Relaxed structures: AlBrI2

In AlBrI2, every Al atom was replaced by Sc or In. Each began in the structure of AlBrI2, and the atoms and the lattice relaxed within its symmetry.

AlBrI2 (P-1), relaxed in rVV10 (our DFT code):
{"group": "P-1", "cell": {"a": 6.953, "b": 7.397, "c": 7.75, "alpha": 92.68, "beta": 114.91, "gamma": 118.03}, "sites": [["Al", "2i", 0.3909, 0.3554, 0.6541], ["Br", "2i", 0.1529, 0.4137, 0.7535], ["I", "2i", 0.1856, 0.274, 0.2533], ["I", "2i", 0.476, 0.072, 0.7516]]}

AlBrI2 (P-1), relaxed in r2SCAN+D3(BJ)+SOC (our DFT code):
{"group": "P-1", "cell": {"a": 7.048, "b": 7.485, "c": 7.775, "alpha": 64.53, "beta": 65.16, "gamma": 62.49}, "sites": [["Al", "2i", 0.0332, 0.3582, 0.3492], ["Br", "2i", 0.2545, 0.5848, 0.7487], ["I", "2i", 0.0877, 0.7178, 0.2589], ["I", "2i", 0.3907, 0.0835, 0.25]]}

AlBrI2 (P-1), relaxed in LDA (CP2K):
{"group": "P-1", "cell": {"a": 6.864, "b": 7.405, "c": 7.499, "alpha": 63.85, "beta": 64.25, "gamma": 62.8}, "sites": [["Al", "2i", 0.0286, 0.3584, 0.3462], ["Br", "2i", 0.2689, 0.5686, 0.7584], ["I", "2i", 0.106, 0.7109, 0.2472], ["I", "2i", 0.3815, 0.0653, 0.2603]]}

ScBrI2 (C2/m), relaxed in rVV10 (our DFT code):
{"group": "C2/m", "cell": {"a": 12.916, "b": 5.797, "c": 7.998, "beta": 110.26}, "sites": [["Br", "4i", 0.153, 0.5, 0.5871], ["I", "4i", 0.0092, 0, 0.2576], ["I", "4i", 0.1688, 0.5, 0.0921], ["Sc", "4i", 0.0009, 0.5, 0.2582]]}

ScBrI2 (C2/m), relaxed in r2SCAN+D3(BJ) (our DFT code):
{"group": "C2/m", "cell": {"a": 13.059, "b": 5.748, "c": 7.96, "beta": 109.64}, "sites": [["Br", "4i", 0.1485, 0.5, 0.5827], ["I", "4i", 0.0063, 0, 0.256], ["I", "4i", 0.1643, 0.5, 0.0892], ["Sc", "4i", 0.0006, 0.5, 0.2581]]}

ScBrI2 (C2/m), relaxed in BEEF-vdW (VASP):
{"group": "C2/m", "cell": {"a": 13.848, "b": 5.838, "c": 8.116, "beta": 108.83}, "sites": [["Br", "4i", 0.1406, 0.5, 0.5779], ["I", "4i", 0.0048, 0, 0.255], ["I", "4i", 0.1552, 0.5, 0.0846], ["Sc", "4i", 0.0001, 0.5, 0.2579]]}

ScBrI2 (C2/m), relaxed in r2SCAN+D3(BJ)+SOC (our DFT code):
{"group": "C2/m", "cell": {"a": 13.061, "b": 5.75, "c": 7.961, "beta": 109.63}, "sites": [["Br", "4i", 0.1486, 0.5, 0.5827], ["I", "4i", 0.0063, 0, 0.256], ["I", "4i", 0.1644, 0.5, 0.0893], ["Sc", "4i", 0.0005, 0.5, 0.2581]]}

ScBrI2 (C2/m), relaxed in LDA (CP2K):
{"group": "C2/m", "cell": {"a": 12.708, "b": 5.647, "c": 7.778, "beta": 110.16}, "sites": [["Br", "4i", 0.1516, 0.5, 0.5871], ["I", "4i", 0.0074, 0, 0.2565], ["I", "4i", 0.1683, 0.5, 0.0924], ["Sc", "4i", 0.0012, 0.5, 0.2577]]}

InBrI2 (P-1), relaxed in HSE06+D3 (VASP):
{"group": "P-1", "cell": {"a": 7.516, "b": 7.603, "c": 7.811, "alpha": 65.06, "beta": 68.59, "gamma": 66.05}, "sites": [["Br", "2i", 0.4718, 0.2559, 0.4881], ["I", "2i", 0.0616, 0.8357, 0.3226], ["I", "2i", 0.3131, 0.3241, 0.0196], ["In", "2i", 0.2658, 0.0784, 0.3843]]}

InBrI2 (P-1), relaxed in rVV10 (our DFT code):
{"group": "P-1", "cell": {"a": 7.348, "b": 7.586, "c": 7.695, "alpha": 66.11, "beta": 63.88, "gamma": 62.38}, "sites": [["Br", "2i", 0.2784, 0.4516, 0.4907], ["I", "2i", 0.1619, 0.9232, 0.7036], ["I", "2i", 0.355, 0.3169, 0.9974], ["In", "2i", 0.0855, 0.2637, 0.3785]]}

InBrI2 (P-1), relaxed in r2SCAN+D3(BJ) (our DFT code):
{"group": "P-1", "cell": {"a": 7.343, "b": 7.425, "c": 7.594, "alpha": 68.39, "beta": 66.85, "gamma": 66.39}, "sites": [["Br", "2i", 0.2653, 0.478, 0.4746], ["I", "2i", 0.1798, 0.9335, 0.6814], ["I", "2i", 0.3228, 0.3146, 0.0081], ["In", "2i", 0.0752, 0.2677, 0.3789]]}

InBrI2 (P-1), relaxed in r2SCAN+D3(BJ)+SOC (our DFT code):
{"group": "P-1", "cell": {"a": 7.346, "b": 7.435, "c": 7.61, "alpha": 68.35, "beta": 66.62, "gamma": 66.19}, "sites": [["Br", "2i", 0.2658, 0.4763, 0.4759], ["I", "2i", 0.1785, 0.933, 0.6823], ["I", "2i", 0.3245, 0.3151, 0.0075], ["In", "2i", 0.0764, 0.2674, 0.3792]]}

InBrI2 (P-1), relaxed in LDA (CP2K):
{"group": "P-1", "cell": {"a": 7.129, "b": 7.298, "c": 7.453, "alpha": 66.22, "beta": 67.94, "gamma": 65.62}, "sites": [["Br", "2i", 0.2724, 0.4724, 0.4716], ["I", "2i", 0.1898, 0.9158, 0.6894], ["I", "2i", 0.3295, 0.3183, 0.0022], ["In", "2i", 0.0722, 0.271, 0.3756]]}
